Relaxed structures: HfSn2PtS8

Biaxial strain was applied to HfSn2PtS8 in the (100) plane. Positive strain is tensile. Indices refer to the conventional cell of the ordered crystal (C2/m). The atoms and the rest of the lattice relaxed, so that the only stress is the imposed one.

HfSn2PtS8 (C2/m), relaxed in HSE06 (our DFT code):
{"group": "C2/m", "cell": {"a": 12.478, "b": 7.386, "c": 7.122, "beta": 123.72}, "sites": [["Hf", "2b", 0, 0.5, 0], ["Pt", "2d", 0, 0.5, 0.5], ["S", "4i", 0.2294, 0.5, 0.725], ["S", "4i", 0.2451, 0.5, 0.2413], ["S", "8j", 0.0039, 0.2646, 0.27], ["Sn", "4f", 0.25, 0.25, 0.5]]}

HfSn2PtS8 (C2/m), relaxed in BEEF-vdW (VASP):
{"group": "C2/m", "cell": {"a": 12.656, "b": 7.487, "c": 7.169, "beta": 123.96}, "sites": [["Hf", "2b", 0, 0.5, 0], ["Pt", "2d", 0, 0.5, 0.5], ["S", "4i", 0.2302, 0.5, 0.729], ["S", "4i", 0.2429, 0.5, 0.2366], ["S", "8j", 0.0029, 0.2644, 0.2662], ["Sn", "4f", 0.25, 0.25, 0.5]]}

HfSn2PtS8 (C2/m), -3% biaxial strain in the (100) plane, relaxed in HSE06 (our DFT code):
{"group": "C2/m", "cell": {"a": 12.575, "b": 7.164, "c": 6.911, "beta": 122.35}, "sites": [["Hf", "2b", 0, 0.5, 0], ["Pt", "2d", 0, 0.5, 0.5], ["S", "4i", 0.224, 0.5, 0.7287], ["S", "4i", 0.2407, 0.5, 0.228], ["S", "8j", 0.008, 0.253, 0.2729], ["Sn", "4f", 0.25, 0.25, 0.5]]}

HfSn2PtS8 (C2/m), -3% biaxial strain in the (100) plane, relaxed in PBEsol (our DFT code):
{"group": "C2/m", "cell": {"a": 12.525, "b": 7.129, "c": 6.788, "beta": 122.39}, "sites": [["Hf", "2b", 0, 0.5, 0], ["Pt", "2d", 0, 0.5, 0.5], ["S", "4i", 0.2245, 0.5, 0.7361], ["S", "4i", 0.2392, 0.5, 0.2178], ["S", "8j", 0.0066, 0.2482, 0.2711], ["Sn", "4f", 0.25, 0.25, 0.5]]}

HfSn2PtS8 (C2/m), -3% biaxial strain in the (100) plane, relaxed in r2SCAN (our DFT code):
{"group": "C2/m", "cell": {"a": 12.604, "b": 7.168, "c": 6.907, "beta": 122.47}, "sites": [["Hf", "2b", 0, 0.5, 0], ["Pt", "2d", 0, 0.5, 0.5], ["S", "4i", 0.2251, 0.5, 0.7318], ["S", "4i", 0.2401, 0.5, 0.2257], ["S", "8j", 0.0073, 0.2515, 0.2709], ["Sn", "4f", 0.25, 0.25, 0.5]]}

HfSn2PtS8 (C2/m), -3% biaxial strain in the (100) plane, relaxed in BEEF-vdW (VASP):
{"group": "C2/m", "cell": {"a": 12.75, "b": 7.263, "c": 6.954, "beta": 122.59}, "sites": [["Hf", "2b", 0, 0.5, 0], ["Pt", "2d", 0, 0.5, 0.5], ["S", "4i", 0.2249, 0.5, 0.7324], ["S", "4i", 0.2385, 0.5, 0.2236], ["S", "8j", 0.0072, 0.2529, 0.2694], ["Sn", "4f", 0.25, 0.25, 0.5]]}

HfSn2PtS8 (C2/m), -1.5% biaxial strain in the (100) plane, relaxed in HSE06 (our DFT code):
{"group": "C2/m", "cell": {"a": 12.528, "b": 7.274, "c": 7.018, "beta": 123.03}, "sites": [["Hf", "2b", 0, 0.5, 0], ["Pt", "2d", 0, 0.5, 0.5], ["S", "4i", 0.2267, 0.5, 0.7268], ["S", "4i", 0.2429, 0.5, 0.2347], ["S", "8j", 0.006, 0.2589, 0.2715], ["Sn", "4f", 0.25, 0.25, 0.5]]}

HfSn2PtS8 (C2/m), -1.5% biaxial strain in the (100) plane, relaxed in PBEsol (our DFT code):
{"group": "C2/m", "cell": {"a": 12.483, "b": 7.239, "c": 6.893, "beta": 123.04}, "sites": [["Hf", "2b", 0, 0.5, 0], ["Pt", "2d", 0, 0.5, 0.5], ["S", "4i", 0.227, 0.5, 0.7341], ["S", "4i", 0.2414, 0.5, 0.2247], ["S", "8j", 0.0046, 0.2542, 0.2696], ["Sn", "4f", 0.25, 0.25, 0.5]]}

HfSn2PtS8 (C2/m), -1.5% biaxial strain in the (100) plane, relaxed in r2SCAN (our DFT code):
{"group": "C2/m", "cell": {"a": 12.56, "b": 7.279, "c": 7.014, "beta": 123.16}, "sites": [["Hf", "2b", 0, 0.5, 0], ["Pt", "2d", 0, 0.5, 0.5], ["S", "4i", 0.2277, 0.5, 0.73], ["S", "4i", 0.2423, 0.5, 0.2323], ["S", "8j", 0.0053, 0.2573, 0.2694], ["Sn", "4f", 0.25, 0.25, 0.5]]}

HfSn2PtS8 (C2/m), -1.5% biaxial strain in the (100) plane, relaxed in BEEF-vdW (VASP):
{"group": "C2/m", "cell": {"a": 12.705, "b": 7.375, "c": 7.062, "beta": 123.26}, "sites": [["Hf", "2b", 0, 0.5, 0], ["Pt", "2d", 0, 0.5, 0.5], ["S", "4i", 0.2275, 0.5, 0.7306], ["S", "4i", 0.2407, 0.5, 0.2301], ["S", "8j", 0.0051, 0.2587, 0.2679], ["Sn", "4f", 0.25, 0.25, 0.5]]}

HfSn2PtS8 (C2/m), +1.5% biaxial strain in the (100) plane, relaxed in HSE06 (our DFT code):
{"group": "C2/m", "cell": {"a": 12.427, "b": 7.496, "c": 7.232, "beta": 124.45}, "sites": [["Hf", "2b", 0, 0.5, 0], ["Pt", "2d", 0, 0.5, 0.5], ["S", "4i", 0.2323, 0.5, 0.7233], ["S", "4i", 0.2474, 0.5, 0.2479], ["S", "8j", 0.0016, 0.2703, 0.2685], ["Sn", "4f", 0.25, 0.25, 0.5]]}

HfSn2PtS8 (C2/m), +1.5% biaxial strain in the (100) plane, relaxed in PBEsol (our DFT code):
{"group": "C2/m", "cell": {"a": 12.386, "b": 7.459, "c": 7.103, "beta": 124.42}, "sites": [["Hf", "2b", 0, 0.5, 0], ["Pt", "2d", 0, 0.5, 0.5], ["S", "4i", 0.2324, 0.5, 0.7302], ["S", "4i", 0.2463, 0.5, 0.2389], ["S", "8j", 0.0001, 0.2662, 0.2663], ["Sn", "4f", 0.25, 0.25, 0.5]]}

HfSn2PtS8 (C2/m), +1.5% biaxial strain in the (100) plane, relaxed in r2SCAN (our DFT code):
{"group": "C2/m", "cell": {"a": 12.46, "b": 7.5, "c": 7.227, "beta": 124.56}, "sites": [["Hf", "2b", 0, 0.5, 0], ["Pt", "2d", 0, 0.5, 0.5], ["S", "4i", 0.2332, 0.5, 0.7266], ["S", "4i", 0.247, 0.5, 0.2457], ["S", "8j", 0.0009, 0.2687, 0.2663], ["Sn", "4f", 0.25, 0.25, 0.5]]}

HfSn2PtS8 (C2/m), +1.5% biaxial strain in the (100) plane, relaxed in BEEF-vdW (VASP):
{"group": "C2/m", "cell": {"a": 12.603, "b": 7.6, "c": 7.277, "beta": 124.68}, "sites": [["Hf", "2b", 0, 0.5, 0], ["Pt", "2d", 0, 0.5, 0.5], ["S", "4i", 0.2331, 0.5, 0.7273], ["S", "4i", 0.2453, 0.5, 0.2432], ["S", "8j", 0.0006, 0.2699, 0.2645], ["Sn", "4f", 0.25, 0.25, 0.5]]}

HfSn2PtS8 (C2/m), +3% biaxial strain in the (100) plane, relaxed in HSE06 (our DFT code):
{"group": "C2/m", "cell": {"a": 12.371, "b": 7.607, "c": 7.339, "beta": 125.19}, "sites": [["Hf", "2b", 0, 0.5, 0], ["Pt", "2d", 0, 0.5, 0.5], ["S", "4i", 0.2353, 0.5, 0.7217], ["S", "4i", 0.2498, 0.5, 0.2545], ["S", "8j", 0.0007, 0.2758, 0.7331], ["Sn", "4f", 0.25, 0.25, 0.5]]}

HfSn2PtS8 (C2/m), +3% biaxial strain in the (100) plane, relaxed in PBEsol (our DFT code):
{"group": "C2/m", "cell": {"a": 12.334, "b": 7.57, "c": 7.208, "beta": 125.13}, "sites": [["Hf", "2b", 0, 0.5, 0], ["Pt", "2d", 0, 0.5, 0.5], ["S", "4i", 0.2353, 0.5, 0.7284], ["S", "4i", 0.2488, 0.5, 0.246], ["S", "8j", 0.0023, 0.2719, 0.7354], ["Sn", "4f", 0.25, 0.25, 0.5]]}

HfSn2PtS8 (C2/m), +3% biaxial strain in the (100) plane, relaxed in r2SCAN (our DFT code):
{"group": "C2/m", "cell": {"a": 12.404, "b": 7.611, "c": 7.334, "beta": 125.29}, "sites": [["Hf", "2b", 0, 0.5, 0], ["Pt", "2d", 0, 0.5, 0.5], ["S", "4i", 0.2362, 0.5, 0.7251], ["S", "4i", 0.2495, 0.5, 0.2522], ["S", "8j", 0.0015, 0.2742, 0.7354], ["Sn", "4f", 0.25, 0.25, 0.5]]}

HfSn2PtS8 (C2/m), +3% biaxial strain in the (100) plane, relaxed in BEEF-vdW (VASP):
{"group": "C2/m", "cell": {"a": 12.545, "b": 7.712, "c": 7.384, "beta": 125.43}, "sites": [["Hf", "2b", 0, 0.5, 0], ["Pt", "2d", 0, 0.5, 0.5], ["S", "4i", 0.2362, 0.5, 0.7258], ["S", "4i", 0.2478, 0.5, 0.2498], ["S", "8j", 0.0018, 0.2754, 0.7373], ["Sn", "4f", 0.25, 0.25, 0.5]]}

HfSn2PtS8 (C2/m), +3% biaxial strain in the (100) plane, other dimensions held, relaxed in HSE06 (our DFT code):
{"group": "C2/m", "cell": {"a": 12.595, "b": 7.607, "c": 7.339, "beta": 124.55}, "sites": [["Hf", "2b", 0, 0.5, 0], ["Pt", "2d", 0, 0.5, 0.5], ["S", "4i", 0.2302, 0.5, 0.7176], ["S", "4i", 0.2454, 0.5, 0.2501], ["S", "8j", 0.0034, 0.2751, 0.2706], ["Sn", "4f", 0.25, 0.25, 0.5]]}

HfSn2PtS8 (C2/m), +3% biaxial strain in the (100) plane, other dimensions held, relaxed in PBEsol (our DFT code):
{"group": "C2/m", "cell": {"a": 12.552, "b": 7.57, "c": 7.208, "beta": 124.51}, "sites": [["Hf", "2b", 0, 0.5, 0], ["Pt", "2d", 0, 0.5, 0.5], ["S", "4i", 0.2302, 0.5, 0.7242], ["S", "4i", 0.2442, 0.5, 0.2413], ["S", "8j", 0.0018, 0.2714, 0.2685], ["Sn", "4f", 0.25, 0.25, 0.5]]}

HfSn2PtS8 (C2/m), +3% biaxial strain in the (100) plane, other dimensions held, relaxed in r2SCAN (our DFT code):
{"group": "C2/m", "cell": {"a": 12.631, "b": 7.611, "c": 7.334, "beta": 124.64}, "sites": [["Hf", "2b", 0, 0.5, 0], ["Pt", "2d", 0, 0.5, 0.5], ["S", "4i", 0.231, 0.5, 0.721], ["S", "4i", 0.2449, 0.5, 0.2475], ["S", "8j", 0.0026, 0.2735, 0.2685], ["Sn", "4f", 0.25, 0.25, 0.5]]}

HfSn2PtS8 (C2/m), +3% biaxial strain in the (100) plane, other dimensions held, relaxed in BEEF-vdW (VASP):
{"group": "C2/m", "cell": {"a": 12.777, "b": 7.712, "c": 7.384, "beta": 124.75}, "sites": [["Hf", "2b", 0, 0.5, 0], ["Pt", "2d", 0, 0.5, 0.5], ["S", "4i", 0.231, 0.5, 0.7218], ["S", "4i", 0.2431, 0.5, 0.2449], ["S", "8j", 0.0022, 0.2746, 0.2664], ["Sn", "4f", 0.25, 0.25, 0.5]]}
